Relaxed structures: ScGa2AlO6

In ScGa2AlO6, every Ga atom was replaced by Y or In. Each began in the structure of ScGa2AlO6, and the atoms and the lattice relaxed within its symmetry.

ScGa2AlO6 (P-6m2), unstable to distortion according to a learned potential, relaxed in PBE (Quantum ESPRESSO):
{"group": "P-6m2", "cell": {"a": 3.237, "c": 12.037}, "sites": [["Al", "1a", 0, 0, 0], ["Ga", "2i", "2/3", "1/3", 0.2387], ["O", "1e", "2/3", "1/3", 0], ["O", "1f", "2/3", "1/3", 0.5], ["O", "2g", 0, 0, 0.1594], ["O", "2h", "1/3", "2/3", 0.3199], ["Sc", "1d", "1/3", "2/3", 0.5]]}

ScGa2AlO6 (P-6m2), unstable to distortion according to a learned potential, relaxed in PBEsol (our DFT code):
{"group": "P-6m2", "cell": {"a": 3.205, "c": 11.879}, "sites": [["Al", "1a", 0, 0, 0], ["Ga", "2i", "2/3", "1/3", 0.2388], ["O", "1e", "2/3", "1/3", 0], ["O", "1f", "2/3", "1/3", 0.5], ["O", "2g", 0, 0, 0.1599], ["O", "2h", "1/3", "2/3", 0.3196], ["Sc", "1d", "1/3", "2/3", 0.5]]}

ScGa2AlO6 (P-6m2), unstable to distortion according to a learned potential, relaxed in r2SCAN+rVV10 (our DFT code):
{"group": "P-6m2", "cell": {"a": 3.195, "c": 11.856}, "sites": [["Al", "1a", 0, 0, 0], ["Ga", "2i", "2/3", "1/3", 0.2384], ["O", "1e", "2/3", "1/3", 0], ["O", "1f", "2/3", "1/3", 0.5], ["O", "2g", 0, 0, 0.1596], ["O", "2h", "1/3", "2/3", 0.3189], ["Sc", "1d", "1/3", "2/3", 0.5]]}

ScY2AlO6 (P-6m2), relaxed in r2SCAN (our DFT code):
{"group": "P-6m2", "cell": {"a": 3.525, "c": 11.765}, "sites": [["Al", "1a", 0, 0, 0], ["O", "1e", "2/3", "1/3", 0], ["O", "1f", "2/3", "1/3", 0.5], ["O", "2g", 0, 0, 0.1515], ["O", "2h", "1/3", "2/3", 0.3244], ["Sc", "1d", "1/3", "2/3", 0.5], ["Y", "2i", "2/3", "1/3", 0.2363]]}

ScY2AlO6 (P-6m2), relaxed in r2SCAN+rVV10 (our DFT code):
{"group": "P-6m2", "cell": {"a": 3.517, "c": 11.735}, "sites": [["Al", "1a", 0, 0, 0], ["O", "1e", "2/3", "1/3", 0], ["O", "1f", "2/3", "1/3", 0.5], ["O", "2g", 0, 0, 0.1517], ["O", "2h", "1/3", "2/3", 0.3244], ["Sc", "1d", "1/3", "2/3", 0.5], ["Y", "2i", "2/3", "1/3", 0.2364]]}

ScIn2AlO6 (P-6m2), relaxed in r2SCAN (our DFT code):
{"group": "P-6m2", "cell": {"a": 3.362, "c": 12.114}, "sites": [["Al", "1a", 0, 0, 0], ["In", "2i", "2/3", "1/3", 0.2373], ["O", "1e", "2/3", "1/3", 0], ["O", "1f", "2/3", "1/3", 0.5], ["O", "2g", 0, 0, 0.1526], ["O", "2h", "1/3", "2/3", 0.3247], ["Sc", "1d", "1/3", "2/3", 0.5]]}

ScIn2AlO6 (P-6m2), relaxed in r2SCAN+rVV10 (our DFT code):
{"group": "P-6m2", "cell": {"a": 3.355, "c": 12.081}, "sites": [["Al", "1a", 0, 0, 0], ["In", "2i", "2/3", "1/3", 0.2375], ["O", "1e", "2/3", "1/3", 0], ["O", "1f", "2/3", "1/3", 0.5], ["O", "2g", 0, 0, 0.1528], ["O", "2h", "1/3", "2/3", 0.3248], ["Sc", "1d", "1/3", "2/3", 0.5]]}

ScIn2AlO6 (P-6m2), held on the lattice of ScGa2AlO6, relaxed in r2SCAN (our DFT code):
{"group": "P-6m2", "cell": {"a": 3.201, "c": 11.89}, "sites": [["Al", "1a", 0, 0, 0], ["In", "2i", "2/3", "1/3", 0.2391], ["O", "1e", "2/3", "1/3", 0], ["O", "1f", "2/3", "1/3", 0.5], ["O", "2g", 0, 0, 0.152], ["O", "2h", "1/3", "2/3", 0.3278], ["Sc", "1d", "1/3", "2/3", 0.5]]}

ScIn2AlO6 (P-6m2), held on the lattice of ScGa2AlO6, relaxed in PBE (Quantum ESPRESSO):
{"group": "P-6m2", "cell": {"a": 3.237, "c": 12.037}, "sites": [["Al", "1a", 0, 0, 0], ["In", "2i", "2/3", "1/3", 0.2394], ["O", "1e", "2/3", "1/3", 0], ["O", "1f", "2/3", "1/3", 0.5], ["O", "2g", 0, 0, 0.1524], ["O", "2h", "1/3", "2/3", 0.3281], ["Sc", "1d", "1/3", "2/3", 0.5]]}

ScIn2AlO6 (P-6m2), held on the lattice of ScGa2AlO6, relaxed in PBEsol (our DFT code):
{"group": "P-6m2", "cell": {"a": 3.205, "c": 11.879}, "sites": [["Al", "1a", 0, 0, 0], ["In", "2i", "2/3", "1/3", 0.2396], ["O", "1e", "2/3", "1/3", 0], ["O", "1f", "2/3", "1/3", 0.5], ["O", "2g", 0, 0, 0.1525], ["O", "2h", "1/3", "2/3", 0.3283], ["Sc", "1d", "1/3", "2/3", 0.5]]}

ScIn2AlO6 (P-6m2), held on the lattice of ScGa2AlO6, relaxed in r2SCAN+rVV10 (our DFT code):
{"group": "P-6m2", "cell": {"a": 3.196, "c": 11.856}, "sites": [["Al", "1a", 0, 0, 0], ["In", "2i", "2/3", "1/3", 0.2392], ["O", "1e", "2/3", "1/3", 0], ["O", "1f", "2/3", "1/3", 0.5], ["O", "2g", 0, 0, 0.1521], ["O", "2h", "1/3", "2/3", 0.3279], ["Sc", "1d", "1/3", "2/3", 0.5]]}
